Relaxed structures: MgSe

Biaxial strain was applied to MgSe in the (001) plane. Positive strain is tensile. The atoms and the rest of the lattice relaxed, so that the only stress is the imposed one.

MgSe (F-43m), -3% biaxial strain in the (001) plane, relaxed in HSE06 (VASP):
{"group": "I-4m2", "cell": {"a": 4.077, "c": 6.177}, "sites": [["Mg", "2a", 0, 0, 0], ["Se", "2d", 0, 0.5, 0.75]]}

MgSe (F-43m), -3% biaxial strain in the (001) plane, relaxed in PBEsol (GPAW):
{"group": "I-4m2", "cell": {"a": 4.072, "c": 6.177}, "sites": [["Mg", "2a", 0, 0, 0], ["Se", "2d", 0, 0.5, 0.75]]}

MgSe (F-43m), -3% biaxial strain in the (001) plane, relaxed in r2SCAN (VASP):
{"group": "I-4m2", "cell": {"a": 4.073, "c": 6.169}, "sites": [["Mg", "2a", 0, 0, 0], ["Se", "2d", 0, 0.5, 0.75]]}

MgSe (F-43m), -3% biaxial strain in the (001) plane, relaxed in LDA (our DFT code):
{"group": "I-4m2", "cell": {"a": 4.028, "c": 6.112}, "sites": [["Mg", "2a", 0, 0, 0], ["Se", "2d", 0, 0.5, 0.75]]}

MgSe (F-43m), -1.5% biaxial strain in the (001) plane, relaxed in HSE06 (VASP):
{"group": "I-4m2", "cell": {"a": 4.14, "c": 6.065}, "sites": [["Mg", "2a", 0, 0, 0], ["Se", "2d", 0, 0.5, 0.75]]}

MgSe (F-43m), -1.5% biaxial strain in the (001) plane, relaxed in PBEsol (GPAW):
{"group": "I-4m2", "cell": {"a": 4.135, "c": 6.06}, "sites": [["Mg", "2a", 0, 0, 0], ["Se", "2d", 0, 0.5, 0.75]]}

MgSe (F-43m), -1.5% biaxial strain in the (001) plane, relaxed in LDA (our DFT code):
{"group": "I-4m2", "cell": {"a": 4.09, "c": 5.996}, "sites": [["Mg", "2a", 0, 0, 0], ["Se", "2d", 0, 0.5, 0.75]]}

MgSe (F-43m), +1.5% biaxial strain in the (001) plane, relaxed in HSE06 (VASP):
{"group": "I-4m2", "cell": {"a": 4.266, "c": 5.819}, "sites": [["Mg", "2a", 0, 0, 0], ["Se", "2d", 0, 0.5, 0.75]]}

MgSe (F-43m), +1.5% biaxial strain in the (001) plane, relaxed in PBEsol (GPAW):
{"group": "I-4m2", "cell": {"a": 4.261, "c": 5.804}, "sites": [["Mg", "2a", 0, 0, 0], ["Se", "2c", 0, 0.5, 0.25]]}

MgSe (F-43m), +1.5% biaxial strain in the (001) plane, relaxed in LDA (our DFT code):
{"group": "I-4m2", "cell": {"a": 4.215, "c": 5.741}, "sites": [["Mg", "2a", 0, 0, 0], ["Se", "2d", 0, 0.5, 0.75]]}

MgSe (F-43m), +3% biaxial strain in the (001) plane, relaxed in HSE06 (VASP):
{"group": "I-4m2", "cell": {"a": 4.329, "c": 5.685}, "sites": [["Mg", "2a", 0, 0, 0], ["Se", "2d", 0, 0.5, 0.75]]}

MgSe (F-43m), +3% biaxial strain in the (001) plane, relaxed in PBEsol (GPAW):
{"group": "I-4m2", "cell": {"a": 4.323, "c": 5.661}, "sites": [["Mg", "2a", 0, 0, 0], ["Se", "2d", 0, 0.5, 0.75]]}

MgSe (F-43m), +3% biaxial strain in the (001) plane, relaxed in LDA (our DFT code):
{"group": "I-4m2", "cell": {"a": 4.277, "c": 5.599}, "sites": [["Mg", "2a", 0, 0, 0], ["Se", "2d", 0, 0.5, 0.75]]}

MgSe (F-43m), +3% biaxial strain in the (001) plane, other dimensions held, relaxed in HSE06 (VASP):
{"group": "I-4m2", "cell": {"a": 4.329, "c": 5.944}, "sites": [["Mg", "2a", 0, 0, 0], ["Se", "2d", 0, 0.5, 0.75]]}

MgSe (F-43m), +3% biaxial strain in the (001) plane, other dimensions held, relaxed in PBEsol (GPAW):
{"group": "I-4m2", "cell": {"a": 4.323, "c": 5.936}, "sites": [["Mg", "2a", 0, 0, 0], ["Se", "2d", 0, 0.5, 0.75]]}

MgSe (F-43m), +3% biaxial strain in the (001) plane, other dimensions held, relaxed in LDA (our DFT code):
{"group": "I-4m2", "cell": {"a": 4.277, "c": 5.873}, "sites": [["Mg", "2a", 0, 0, 0], ["Se", "2d", 0, 0.5, 0.75]]}
